Relaxed structures: HfZr2Ag

In HfZr2Ag, a fraction x of the Ag atoms was replaced by Au. Every composition used one cell of 16 atoms with 4 of these sites, and the atoms and the lattice relaxed.

HfZr2Ag (P4/mmm), relaxed in r2SCAN (VASP):
{"group": "P4/mmm", "cell": {"a": 3.191, "c": 8.389}, "sites": [["Ag", "1b", 0, 0, 0.5], ["Hf", "1a", 0, 0, 0], ["Zr", "2h", 0.5, 0.5, 0.2582]]}

HfZr2Ag (P4/mmm), relaxed in PBEsol (GPAW):
{"group": "P4/mmm", "cell": {"a": 3.158, "c": 8.272}, "sites": [["Ag", "1b", 0, 0, 0.5], ["Hf", "1a", 0, 0, 0], ["Zr", "2h", 0.5, 0.5, 0.259]]}

Hf4Zr8Ag3Au (I4/mmm), relaxed in PBEsol (GPAW):
{"group": "I4/mmm", "cell": {"a": 6.33, "c": 16.45}, "sites": [["Ag", "2b", 0, 0, 0.5], ["Ag", "4c", 0, 0.5, 0], ["Au", "2a", 0, 0, 0], ["Hf", "4d", 0, 0.5, 0.25], ["Hf", "4e", 0, 0, 0.2509], ["Zr", "16m", 0.2493, 0.2493, 0.1198]]}

Hf2Zr4AgAu (P4/mmm), relaxed in r2SCAN (VASP):
{"group": "P4/mmm", "cell": {"a": 4.527, "c": 8.305}, "sites": [["Ag", "1d", 0.5, 0.5, 0.5], ["Au", "1b", 0, 0, 0.5], ["Hf", "1a", 0, 0, 0], ["Hf", "1c", 0.5, 0.5, 0], ["Zr", "4i", 0, 0.5, 0.2614]]}

Hf2Zr4AgAu (P4/mmm), relaxed in PBEsol (GPAW):
{"group": "P4/mmm", "cell": {"a": 4.485, "c": 8.186}, "sites": [["Ag", "1d", 0.5, 0.5, 0.5], ["Au", "1b", 0, 0, 0.5], ["Hf", "1a", 0, 0, 0], ["Hf", "1c", 0.5, 0.5, 0], ["Zr", "4i", 0, 0.5, 0.2615]]}

Hf4Zr8AgAu3 (I4/mmm), relaxed in PBEsol (GPAW):
{"group": "I4/mmm", "cell": {"a": 6.366, "c": 16.26}, "sites": [["Ag", "2a", 0, 0, 0], ["Au", "2b", 0, 0, 0.5], ["Au", "4c", 0, 0.5, 0], ["Hf", "4d", 0, 0.5, 0.25], ["Hf", "4e", 0, 0, 0.249], ["Zr", "16m", 0.2493, 0.2493, 0.3813]]}

HfZr2Au (P4/mmm), relaxed in r2SCAN (VASP):
{"group": "P4/mmm", "cell": {"a": 3.219, "c": 8.205}, "sites": [["Au", "1b", 0, 0, 0.5], ["Hf", "1a", 0, 0, 0], ["Zr", "2h", 0.5, 0.5, 0.2643]]}

HfZr2Au (P4/mmm), relaxed in PBEsol (GPAW):
{"group": "P4/mmm", "cell": {"a": 3.193, "c": 8.081}, "sites": [["Au", "1b", 0, 0, 0.5], ["Hf", "1a", 0, 0, 0], ["Zr", "2h", 0.5, 0.5, 0.2637]]}
